Relaxed structures: YCo2SiP

In YCo2SiP, one Co atom in 10 was replaced by Fe or Ni. All runs used one cell of 25 atoms, in which the atoms and the lattice relaxed.

YCo2SiP (I4mm), spin-polarized, relaxed in PBEsol:
{"group": "I4mm", "cell": {"a": 3.792, "c": 9.519}, "sites": [["Co", "4b", 0, 0.5, 0.2541], ["P", "2a", 0, 0, 0.3752], ["Si", "2a", 0, 0, 0.6272], ["Y", "2a", 0, 0, 0.999]]}

YCo2SiP (I4mm), spin-polarized, relaxed in HSEsol (doubtful):
{"group": "I4mm", "cell": {"a": 3.878, "c": 9.139}, "sites": [["Co", "4b", 0, 0.5, 0.2546], ["P", "2a", 0, 0, 0.3677], ["Si", "2a", 0, 0, 0.6328], ["Y", "2a", 0, 0, 0.0001]]}

Fe substituting for Co in YCo2SiP (I4mm), 1 in 10, spin-polarized, relaxed in PBEsol:
25
Lattice="-1.8945 5.6855 -4.7657 5.684 1.8954 -4.7657 -5.684 -1.8954 -4.7657" pbc="T T T"
Co -1.894 3.793 -11.955
Co -0.002 5.695 -11.954
Y 0 0 -9.523
Y -3.792 3.793 -9.522
Y 0.003 3.789 -9.522
P -5.674 1.897 -8.329
P -1.905 1.893 -8.329
P 1.894 1.898 -8.341
P 1.896 5.683 -8.341
Co -1.892 -0.01 -7.188
Fe -3.789 1.895 -7.2
Co -0.001 1.893 -7.189
Co -1.886 3.795 -7.188
Co 1.895 3.79 -7.187
Co -0.001 5.685 -7.187
Si -3.792 0.011 -5.985
Si 0 0 -5.975
Si -3.786 3.779 -5.985
Si 0.002 3.789 -5.978
Si 3.787 3.792 -5.978
Y -1.897 1.896 -4.756
Y 1.897 1.893 -4.756
P 0 0 -3.58
Co -1.893 0.001 -2.422
Co -0.008 1.891 -2.422

Ni substituting for Co in YCo2SiP (I4mm), 1 in 10, spin-polarized, relaxed in PBEsol:
25
Lattice="-1.9046 5.7153 -4.7403 5.715 1.9054 -4.7403 -5.715 -1.9054 -4.7403" pbc="T T T"
Co -1.906 3.806 -11.888
Co 0.001 5.711 -11.89
Y 0 0 -9.472
Y -3.806 3.808 -9.476
Y -0.002 3.811 -9.469
P -5.735 1.903 -8.306
P -1.885 1.906 -8.306
P 1.904 1.901 -8.286
P 1.906 5.719 -8.286
Co -1.911 3.812 -7.153
Co 1.905 3.81 -7.153
Co 0.004 5.716 -7.154
Co -1.905 0.004 -7.15
Ni -3.81 1.905 -7.136
Co 0.001 1.909 -7.148
Si 0 0 -5.956
Si -0.004 3.812 -5.957
Si 3.814 3.809 -5.957
Si -3.808 -0.022 -5.937
Si -3.812 3.832 -5.937
Y -1.903 1.904 -4.728
Y 1.902 1.907 -4.735
P 0 0 -3.545
Co -1.909 -0.001 -2.414
Co 0.006 1.903 -2.413

Ni substituting for Co in YCo2SiP (I4mm), 1 in 10, spin-polarized, relaxed in HSEsol (doubtful):
25
Lattice="-1.9355 5.8111 -4.5953 5.8077 1.9374 -4.5953 -5.8077 -1.9374 -4.5953" pbc="T T T"
Co -1.937 3.876 -11.526
Co 0.016 5.795 -11.528
Y 0 0 -9.189
Y -3.867 3.875 -9.202
Y -0.004 3.876 -9.182
P -5.837 1.936 -8.015
P -1.906 1.937 -8.015
P 1.936 1.933 -7.973
P 1.936 5.815 -7.973
Co -1.952 0.016 -6.932
Ni -3.872 1.937 -6.918
Co 0.002 1.935 -6.931
Co -1.953 3.86 -6.936
Co 1.936 3.874 -6.937
Co -0.002 5.809 -6.939
Si -3.871 -0.033 -5.781
Si 0 0 -5.813
Si -3.872 3.906 -5.781
Si -0.002 3.874 -5.821
Si 3.875 3.874 -5.821
Y -1.932 1.936 -4.587
Y 1.932 1.937 -4.607
P 0 0 -3.384
Co -1.934 0.002 -2.343
Co 0.017 1.951 -2.341

Ni substituting for Co in YCo2SiP (I4mm), 1 in 10, spin-polarized, relaxed in HSE06 (doubtful):
25
Lattice="-1.9543 5.8668 -4.6261 5.8623 1.9555 -4.6261 -5.8623 -1.9555 -4.6261" pbc="T T T"
Co -1.955 3.915 -11.601
Co 0.018 5.846 -11.603
Y -3.903 3.912 -9.269
Y -0.005 3.913 -9.244
P -5.892 1.956 -8.074
P -1.924 1.956 -8.074
P 1.954 1.952 -8.025
P 1.954 5.87 -8.025
Co -1.972 0.021 -6.977
Ni -3.908 1.956 -6.961
Co 0.001 1.952 -6.975
Co -1.975 3.892 -6.981
Co 1.954 3.911 -6.982
Co -0.004 5.866 -6.984
Si 0 0 -5.851
Si -0.002 3.912 -5.862
Si 3.911 3.911 -5.862
Si -3.907 -0.033 -5.815
Si -3.91 3.944 -5.815
Y -1.949 1.954 -4.618
Y 1.949 1.955 -4.643
P 0 0 -3.408
Co -1.951 0.001 -2.358
Co 0.02 1.974 -2.355
Y 0 0 -0.001
